Relaxed structures: Al3InAs4

A uniaxial stress strained Al3InAs4 along [110]. Positive strain is tensile. The atoms and the rest of the lattice relaxed, so that the only stress is the imposed one.

Al3InAs4 (P-43m), relaxed in PBE+D3 (GPAW):
{"group": "P-43m", "cell": {"a": 5.8}, "sites": [["Al", "3d", 0, 0, 0.5], ["As", "4e", 0.2397, 0.2397, 0.2397], ["In", "1b", 0.5, 0.5, 0.5]]}

Al3InAs4 (P-43m), -1% uniaxial strain along [110], relaxed in PBE (VASP):
{"group": "Cmm2", "cell": {"a": 8.175, "b": 8.26, "c": 5.867}, "sites": [["Al", "2a", 0, 0, 0.2499], ["Al", "4c", 0.25, 0.25, 0.7493], ["As", "4d", 0.2395, 0, 0.5114], ["As", "4e", 0, 0.239, 0.9901], ["In", "2b", 0, 0.5, 0.2484]]}

Al3InAs4 (P-43m), -1% uniaxial strain along [110], relaxed in PBE+D3 (GPAW):
{"group": "Cmm2", "cell": {"a": 8.12, "b": 8.204, "c": 5.829}, "sites": [["Al", "2a", 0, 0, 0.25], ["Al", "4c", 0.25, 0.25, 0.7493], ["As", "4d", 0.2399, 0, 0.511], ["As", "4e", 0, 0.2394, 0.9906], ["In", "2b", 0, 0.5, 0.2482]]}

Al3InAs4 (P-43m), -1% uniaxial strain along [110], relaxed in r2SCAN (VASP):
{"group": "Cmm2", "cell": {"a": 8.091, "b": 8.174, "c": 5.806}, "sites": [["Al", "2a", 0, 0, 0.2499], ["Al", "4c", 0.25, 0.25, 0.7493], ["As", "4d", 0.2396, 0, 0.5113], ["As", "4e", 0, 0.2391, 0.9902], ["In", "2b", 0, 0.5, 0.2484]]}

Al3InAs4 (P-43m), -0.5% uniaxial strain along [110], relaxed in PBE (VASP):
{"group": "Cmm2", "cell": {"a": 8.216, "b": 8.259, "c": 5.853}, "sites": [["Al", "2a", 0, 0, 0.25], ["Al", "4c", 0.25, 0.25, 0.7497], ["As", "4d", 0.2394, 0, 0.511], ["As", "4e", 0, 0.2392, 0.9897], ["In", "2b", 0, 0.5, 0.2492]]}

Al3InAs4 (P-43m), -0.5% uniaxial strain along [110], relaxed in PBE+D3 (GPAW):
{"group": "Cmm2", "cell": {"a": 8.161, "b": 8.203, "c": 5.814}, "sites": [["Al", "2a", 0, 0, 0.25], ["Al", "4c", 0.25, 0.25, 0.7496], ["As", "4d", 0.2398, 0, 0.5106], ["As", "4e", 0, 0.2395, 0.9902], ["In", "2b", 0, 0.5, 0.2491]]}

Al3InAs4 (P-43m), -0.5% uniaxial strain along [110], relaxed in r2SCAN (VASP):
{"group": "Cmm2", "cell": {"a": 8.132, "b": 8.173, "c": 5.792}, "sites": [["Al", "2a", 0, 0, 0.25], ["Al", "4c", 0.25, 0.25, 0.7497], ["As", "4d", 0.2395, 0, 0.5109], ["As", "4e", 0, 0.2393, 0.9898], ["In", "2b", 0, 0.5, 0.2492]]}

Al3InAs4 (P-43m), +0.5% uniaxial strain along [110], relaxed in PBE (VASP):
{"group": "Cmm2", "cell": {"a": 8.257, "b": 8.299, "c": 5.825}, "sites": [["Al", "2b", 0, 0.5, 0.7499], ["Al", "4c", 0.25, 0.25, 0.2497], ["As", "4d", 0.2394, 0.5, 0.0111], ["As", "4e", 0, 0.2607, 0.4896], ["In", "2a", 0, 0, 0.7493]]}

Al3InAs4 (P-43m), +0.5% uniaxial strain along [110], relaxed in PBE+D3 (GPAW):
{"group": "Cmm2", "cell": {"a": 8.202, "b": 8.243, "c": 5.785}, "sites": [["Al", "2b", 0, 0.5, 0.75], ["Al", "4c", 0.25, 0.25, 0.2496], ["As", "4d", 0.2399, 0.5, 0.0107], ["As", "4e", 0, 0.2604, 0.4901], ["In", "2a", 0, 0, 0.7492]]}

Al3InAs4 (P-43m), +0.5% uniaxial strain along [110], relaxed in r2SCAN (VASP):
{"group": "Cmm2", "cell": {"a": 8.171, "b": 8.214, "c": 5.764}, "sites": [["Al", "2b", 0, 0.5, 0.7499], ["Al", "4c", 0.25, 0.25, 0.2497], ["As", "4d", 0.2396, 0.5, 0.011], ["As", "4e", 0, 0.2606, 0.4898], ["In", "2a", 0, 0, 0.7492]]}

Al3InAs4 (P-43m), +1% uniaxial strain along [110], relaxed in PBE (VASP):
{"group": "Cmm2", "cell": {"a": 8.256, "b": 8.34, "c": 5.811}, "sites": [["Al", "2b", 0, 0.5, 0.7498], ["Al", "4c", 0.25, 0.25, 0.2493], ["As", "4d", 0.2396, 0.5, 0.0115], ["As", "4e", 0, 0.2608, 0.49], ["In", "2a", 0, 0, 0.7486]]}

Al3InAs4 (P-43m), +1% uniaxial strain along [110], relaxed in PBE+D3 (GPAW):
{"group": "Cmm2", "cell": {"a": 8.201, "b": 8.284, "c": 5.77}, "sites": [["Al", "2b", 0, 0.5, 0.7499], ["Al", "4c", 0.25, 0.25, 0.2493], ["As", "4d", 0.2401, 0.5, 0.0111], ["As", "4e", 0, 0.2604, 0.4904], ["In", "2a", 0, 0, 0.7483]]}

Al3InAs4 (P-43m), +1% uniaxial strain along [110], relaxed in r2SCAN (VASP):
{"group": "Cmm2", "cell": {"a": 8.171, "b": 8.254, "c": 5.75}, "sites": [["Al", "2b", 0, 0.5, 0.7499], ["Al", "4c", 0.25, 0.25, 0.2493], ["As", "4d", 0.2397, 0.5, 0.0114], ["As", "4e", 0, 0.2607, 0.4901], ["In", "2a", 0, 0, 0.7484]]}

Al3InAs4 (P-43m), +1% uniaxial strain along [110], other dimensions held, relaxed in PBE (VASP):
{"group": "Cmm2", "cell": {"a": 8.257, "b": 8.34, "c": 5.839}, "sites": [["Al", "2b", 0, 0.5, 0.7498], ["Al", "4c", 0.25, 0.25, 0.2494], ["As", "4d", 0.2396, 0.5, 0.0114], ["As", "4e", 0, 0.2608, 0.49], ["In", "2a", 0, 0, 0.7486]]}

Al3InAs4 (P-43m), +1% uniaxial strain along [110], other dimensions held, relaxed in PBE+D3 (GPAW):
{"group": "Cmm2", "cell": {"a": 8.202, "b": 8.284, "c": 5.8}, "sites": [["Al", "2b", 0, 0.5, 0.7499], ["Al", "4c", 0.25, 0.25, 0.2493], ["As", "4d", 0.2401, 0.5, 0.011], ["As", "4e", 0, 0.2604, 0.4905], ["In", "2a", 0, 0, 0.7484]]}

Al3InAs4 (P-43m), +1% uniaxial strain along [110], other dimensions held, relaxed in r2SCAN (VASP):
{"group": "Cmm2", "cell": {"a": 8.173, "b": 8.254, "c": 5.779}, "sites": [["Al", "2b", 0, 0.5, 0.7499], ["Al", "4c", 0.25, 0.25, 0.2494], ["As", "4d", 0.2397, 0.5, 0.0113], ["As", "4e", 0, 0.2607, 0.4902], ["In", "2a", 0, 0, 0.7485]]}
